Relaxed structures: Fe6GaSb

In Fe6GaSb, the spins of the Fe atoms were started parallel, alternating in sign from one plane of Fe to the next, or absent. Indices refer to the conventional cell of the ordered crystal (P-6m2). The atoms, the lattice and the sizes of the moments relaxed in each state.

Fe6GaSb (P-6m2), spins alternating (0001) planes, relaxed in PBE (Quantum ESPRESSO):
{"group": "P-6m2", "cell": {"a": 5.215, "c": 4.384}, "sites": [["Fe", "3j", 0.0229, 0.5114, 0], ["Fe", "3k", 0.1692, 0.3383, 0.5], ["Ga", "1a", 0, 0, 0], ["Sb", "1f", "2/3", "1/3", 0.5]]}

Fe6GaSb (P-6m2), no spin, relaxed in PBE (Quantum ESPRESSO):
{"group": "P-6m2", "cell": {"a": 5.208, "c": 4.087}, "sites": [["Fe", "3j", 0.1537, 0.3075, 0], ["Fe", "3k", 0.3372, 0.1686, 0.5], ["Ga", "1e", "2/3", "1/3", 0], ["Sb", "1d", "1/3", "2/3", 0.5]]}
